Relaxed structures: Sc3GaO

The crystal structure of Sc3GaO was changed from Pm-3m to Pmmm or C2/c. The composition was held, and the atoms and the lattice relaxed within each structure's symmetry.

Sc3GaO (Pm-3m), relaxed in PBEsol:
{"group": "Pm-3m", "cell": {"a": 4.302}, "sites": [["Ga", "1a", 0, 0, 0], ["O", "1b", 0.5, 0.5, 0.5], ["Sc", "3c", 0, 0.5, 0.5]]}

Sc3GaO (Pm-3m), relaxed in HSE06:
{"group": "Pm-3m", "cell": {"a": 4.336}, "sites": [["Ga", "1a", 0, 0, 0], ["O", "1b", 0.5, 0.5, 0.5], ["Sc", "3c", 0, 0.5, 0.5]]}

Sc3GaO (Pm-3m), relaxed in HISS:
{"group": "Pm-3m", "cell": {"a": 4.328}, "sites": [["Ga", "1a", 0, 0, 0], ["O", "1b", 0.5, 0.5, 0.5], ["Sc", "3c", 0, 0.5, 0.5]]}

Sc3GaO (Pmmm), relaxed in PBEsol:
{"group": "Pmmm", "cell": {"a": 3.25, "b": 4.195, "c": 5.995}, "sites": [["Ga", "1c", 0, 0, 0.5], ["O", "1e", 0, 0.5, 0], ["Sc", "1a", 0, 0, 0], ["Sc", "2t", 0.5, 0.5, 0.252]]}

Sc3GaO (Pmmm), relaxed in HSE06:
{"group": "Pmmm", "cell": {"a": 3.301, "b": 4.208, "c": 6.065}, "sites": [["Ga", "1c", 0, 0, 0.5], ["O", "1e", 0, 0.5, 0], ["Sc", "1a", 0, 0, 0], ["Sc", "2t", 0.5, 0.5, 0.2509]]}

Sc3GaO (Pmmm), relaxed in HISS:
{"group": "Pmmm", "cell": {"a": 3.301, "b": 4.194, "c": 6.058}, "sites": [["Ga", "1c", 0, 0, 0.5], ["O", "1e", 0, 0.5, 0], ["Sc", "1a", 0, 0, 0], ["Sc", "2t", 0.5, 0.5, 0.2516]]}

Sc3GaO (C2/c), relaxed in PBEsol:
{"group": "C2/c", "cell": {"a": 5.835, "b": 10.571, "c": 5.798, "beta": 103.64}, "sites": [["Ga", "4e", 0, 0.2442, 0.25], ["O", "4e", 0, 0.4415, 0.75], ["Sc", "4e", 0, 0.2474, 0.75], ["Sc", "8f", 0.2436, 0.4607, 0.5037]]}

Sc3GaO (C2/c), relaxed in HSE06:
{"group": "C2/c", "cell": {"a": 5.896, "b": 10.636, "c": 5.859, "beta": 103.79}, "sites": [["Ga", "4e", 0, 0.244, 0.25], ["O", "4e", 0, 0.4418, 0.75], ["Sc", "4e", 0, 0.2478, 0.75], ["Sc", "8f", 0.2444, 0.4615, 0.5011]]}

Sc3GaO (C2/c), relaxed in HISS:
{"group": "C2/c", "cell": {"a": 5.885, "b": 10.618, "c": 5.846, "beta": 103.74}, "sites": [["Ga", "4e", 0, 0.2448, 0.25], ["O", "4e", 0, 0.4419, 0.75], ["Sc", "4e", 0, 0.2473, 0.75], ["Sc", "8f", 0.2449, 0.4611, 0.5022]]}
